Relaxed structures: LaNb2Al4

In LaNb2Al4, every Nb atom was replaced by Ti, Hf or W. Each began in the structure of LaNb2Al4, and the atoms and the lattice relaxed within its symmetry.

LaNb2Al4 (I4/mmm), relaxed in WC (GPAW):
{"group": "I4/mmm", "cell": {"a": 7.022, "c": 5.393}, "sites": [["Al", "8h", 0.1926, 0.1926, 0.5], ["La", "2a", 0, 0, 0], ["Nb", "4d", 0, 0.5, 0.25]]}

LaNb2Al4 (I4/mmm), relaxed in OFR2 (VASP):
{"group": "I4/mmm", "cell": {"a": 7.008, "c": 5.416}, "sites": [["Al", "8h", 0.192, 0.192, 0.5], ["La", "2a", 0, 0, 0], ["Nb", "4d", 0, 0.5, 0.25]]}

LaNb2Al4 (I4/mmm), relaxed in TPSS (VASP):
{"group": "I4/mmm", "cell": {"a": 7.02, "c": 5.472}, "sites": [["Al", "8h", 0.1919, 0.1919, 0.5], ["La", "2a", 0, 0, 0], ["Nb", "4d", 0, 0.5, 0.25]]}

LaNb2Al4 (I4/mmm), relaxed in HISS+SOC (our DFT code):
{"group": "I4/mmm", "cell": {"a": 6.992, "c": 5.539}, "sites": [["Al", "8h", 0.1944, 0.1944, 0.5], ["La", "2a", 0, 0, 0], ["Nb", "4d", 0, 0.5, 0.25]]}

LaNb2Al4 (I4/mmm), relaxed in optB88-vdW (CP2K):
{"group": "I4/mmm", "cell": {"a": 7.073, "c": 5.486}, "sites": [["Al", "8h", 0.1919, 0.1919, 0.5], ["La", "2a", 0, 0, 0], ["Nb", "4d", 0, 0.5, 0.25]]}

LaTi2Al4 (I4/mmm), relaxed in PBEsol (our DFT code):
{"group": "I4/mmm", "cell": {"a": 7.139, "c": 5.118}, "sites": [["Al", "8h", 0.1962, 0.1962, 0.5], ["La", "2a", 0, 0, 0], ["Ti", "4d", 0, 0.5, 0.25]]}

LaTi2Al4 (I4/mmm), relaxed in WC (GPAW):
{"group": "I4/mmm", "cell": {"a": 7.128, "c": 5.158}, "sites": [["Al", "8h", 0.196, 0.196, 0.5], ["La", "2a", 0, 0, 0], ["Ti", "4d", 0, 0.5, 0.25]]}

LaTi2Al4 (I4/mmm), relaxed in OFR2 (VASP):
{"group": "I4/mmm", "cell": {"a": 7.03, "c": 5.362}, "sites": [["Al", "8h", 0.1951, 0.1951, 0.5], ["La", "2a", 0, 0, 0], ["Ti", "4d", 0, 0.5, 0.25]]}

LaTi2Al4 (I4/mmm), relaxed in TPSS (VASP):
{"group": "I4/mmm", "cell": {"a": 7.125, "c": 5.195}, "sites": [["Al", "8h", 0.1958, 0.1958, 0.5], ["La", "2a", 0, 0, 0], ["Ti", "4d", 0, 0.5, 0.25]]}

LaTi2Al4 (I4/mmm), relaxed in HSE06 (our DFT code):
{"group": "I4/mmm", "cell": {"a": 7.055, "c": 5.43}, "sites": [["Al", "8h", 0.1965, 0.1965, 0.5], ["La", "2a", 0, 0, 0], ["Ti", "4d", 0, 0.5, 0.25]]}

LaTi2Al4 (I4/mmm), relaxed in HISS+SOC (our DFT code):
{"group": "I4/mmm", "cell": {"a": 7.049, "c": 5.418}, "sites": [["Al", "8h", 0.1966, 0.1966, 0.5], ["La", "2a", 0, 0, 0], ["Ti", "4d", 0, 0.5, 0.25]]}

LaTi2Al4 (I4/mmm), relaxed in optB88-vdW (CP2K):
{"group": "I4/mmm", "cell": {"a": 7.185, "c": 5.252}, "sites": [["Al", "8h", 0.1962, 0.1962, 0.5], ["La", "2a", 0, 0, 0], ["Ti", "4d", 0, 0.5, 0.25]]}

LaHf2Al4 (I4/mmm), relaxed in PBEsol (our DFT code):
{"group": "I4/mmm", "cell": {"a": 7.144, "c": 5.627}, "sites": [["Al", "8h", 0.192, 0.192, 0.5], ["Hf", "4d", 0, 0.5, 0.25], ["La", "2a", 0, 0, 0]]}

LaHf2Al4 (I4/mmm), relaxed in WC (GPAW):
{"group": "I4/mmm", "cell": {"a": 7.149, "c": 5.664}, "sites": [["Al", "8h", 0.1917, 0.1917, 0.5], ["Hf", "4d", 0, 0.5, 0.25], ["La", "2a", 0, 0, 0]]}

LaHf2Al4 (I4/mmm), relaxed in OFR2 (VASP):
{"group": "I4/mmm", "cell": {"a": 7.139, "c": 5.662}, "sites": [["Al", "8h", 0.1922, 0.1922, 0.5], ["Hf", "4d", 0, 0.5, 0.25], ["La", "2a", 0, 0, 0]]}

LaHf2Al4 (I4/mmm), relaxed in TPSS (VASP):
{"group": "I4/mmm", "cell": {"a": 7.158, "c": 5.682}, "sites": [["Al", "8h", 0.1916, 0.1916, 0.5], ["Hf", "4d", 0, 0.5, 0.25], ["La", "2a", 0, 0, 0]]}

LaHf2Al4 (I4/mmm), relaxed in HSE06 (our DFT code):
{"group": "I4/mmm", "cell": {"a": 7.181, "c": 5.774}, "sites": [["Al", "8h", 0.194, 0.194, 0.5], ["Hf", "4d", 0, 0.5, 0.25], ["La", "2a", 0, 0, 0]]}

LaHf2Al4 (I4/mmm), relaxed in HISS+SOC (our DFT code):
{"group": "I4/mmm", "cell": {"a": 7.159, "c": 5.78}, "sites": [["Al", "8h", 0.1938, 0.1938, 0.5], ["Hf", "4d", 0, 0.5, 0.25], ["La", "2a", 0, 0, 0]]}

LaHf2Al4 (I4/mmm), relaxed in optB88-vdW (CP2K):
{"group": "I4/mmm", "cell": {"a": 7.202, "c": 5.749}, "sites": [["Al", "8h", 0.1913, 0.1913, 0.5], ["Hf", "4d", 0, 0.5, 0.25], ["La", "2a", 0, 0, 0]]}

LaW2Al4 (I4/mmm), relaxed in PBEsol (our DFT code):
{"group": "I4/mmm", "cell": {"a": 6.807, "c": 5.346}, "sites": [["Al", "8h", 0.1942, 0.1942, 0.5], ["La", "2a", 0, 0, 0], ["W", "4d", 0, 0.5, 0.25]]}

LaW2Al4 (I4/mmm), relaxed in WC (GPAW):
{"group": "I4/mmm", "cell": {"a": 6.82, "c": 5.357}, "sites": [["Al", "8h", 0.1942, 0.1942, 0.5], ["La", "2a", 0, 0, 0], ["W", "4d", 0, 0.5, 0.25]]}

LaW2Al4 (I4/mmm), relaxed in OFR2 (VASP):
{"group": "I4/mmm", "cell": {"a": 6.807, "c": 5.355}, "sites": [["Al", "8h", 0.1937, 0.1937, 0.5], ["La", "2a", 0, 0, 0], ["W", "4d", 0, 0.5, 0.25]]}

LaW2Al4 (I4/mmm), relaxed in TPSS (VASP):
{"group": "I4/mmm", "cell": {"a": 6.822, "c": 5.36}, "sites": [["Al", "8h", 0.1939, 0.1939, 0.5], ["La", "2a", 0, 0, 0], ["W", "4d", 0, 0.5, 0.25]]}

LaW2Al4 (I4/mmm), relaxed in HSE06 (our DFT code):
{"group": "I4/mmm", "cell": {"a": 6.822, "c": 5.38}, "sites": [["Al", "8h", 0.1935, 0.1935, 0.5], ["La", "2a", 0, 0, 0], ["W", "4d", 0, 0.5, 0.25]]}

LaW2Al4 (I4/mmm), relaxed in HISS+SOC (our DFT code):
{"group": "I4/mmm", "cell": {"a": 6.808, "c": 5.374}, "sites": [["Al", "8h", 0.1931, 0.1931, 0.5], ["La", "2a", 0, 0, 0], ["W", "4d", 0, 0.5, 0.25]]}

LaW2Al4 (I4/mmm), relaxed in optB88-vdW (CP2K):
{"group": "I4/mmm", "cell": {"a": 6.872, "c": 5.406}, "sites": [["Al", "8h", 0.1933, 0.1933, 0.5], ["La", "2a", 0, 0, 0], ["W", "4d", 0, 0.5, 0.25]]}

LaHf2Al4 (I4/mmm), held on the lattice of LaNb2Al4, relaxed in r2SCAN (our DFT code):
{"group": "I4/mmm", "cell": {"a": 7.044, "c": 5.476}, "sites": [["Al", "8h", 0.1911, 0.1911, 0.5], ["Hf", "4d", 0, 0.5, 0.25], ["La", "2a", 0, 0, 0]]}

LaHf2Al4 (I4/mmm), held on the lattice of LaNb2Al4, relaxed in PBEsol (our DFT code):
{"group": "I4/mmm", "cell": {"a": 7.016, "c": 5.375}, "sites": [["Al", "8h", 0.1913, 0.1913, 0.5], ["Hf", "4d", 0, 0.5, 0.25], ["La", "2a", 0, 0, 0]]}

LaHf2Al4 (I4/mmm), held on the lattice of LaNb2Al4, relaxed in WC (GPAW):
{"group": "I4/mmm", "cell": {"a": 7.022, "c": 5.393}, "sites": [["Al", "8h", 0.1912, 0.1912, 0.5], ["Hf", "4d", 0, 0.5, 0.25], ["La", "2a", 0, 0, 0]]}

LaHf2Al4 (I4/mmm), held on the lattice of LaNb2Al4, relaxed in OFR2 (VASP):
{"group": "I4/mmm", "cell": {"a": 7.008, "c": 5.419}, "sites": [["Al", "8h", 0.1911, 0.1911, 0.5], ["Hf", "4d", 0, 0.5, 0.25], ["La", "2a", 0, 0, 0]]}

LaHf2Al4 (I4/mmm), held on the lattice of LaNb2Al4, relaxed in TPSS (VASP):
{"group": "I4/mmm", "cell": {"a": 7.021, "c": 5.471}, "sites": [["Al", "8h", 0.1908, 0.1908, 0.5], ["Hf", "4d", 0, 0.5, 0.25], ["La", "2a", 0, 0, 0]]}

LaHf2Al4 (I4/mmm), held on the lattice of LaNb2Al4, relaxed in HSE06 (our DFT code):
{"group": "I4/mmm", "cell": {"a": 7.004, "c": 5.533}, "sites": [["Al", "8h", 0.1927, 0.1927, 0.5], ["Hf", "4d", 0, 0.5, 0.25], ["La", "2a", 0, 0, 0]]}

LaHf2Al4 (I4/mmm), held on the lattice of LaNb2Al4, relaxed in HISS+SOC (our DFT code):
{"group": "I4/mmm", "cell": {"a": 6.992, "c": 5.539}, "sites": [["Al", "8h", 0.1934, 0.1934, 0.5], ["Hf", "4d", 0, 0.5, 0.25], ["La", "2a", 0, 0, 0]]}

LaHf2Al4 (I4/mmm), held on the lattice of LaNb2Al4, relaxed in optB88-vdW (CP2K):
{"group": "I4/mmm", "cell": {"a": 7.072, "c": 5.487}, "sites": [["Al", "8h", 0.1908, 0.1908, 0.5], ["Hf", "4d", 0, 0.5, 0.25], ["La", "2a", 0, 0, 0]]}
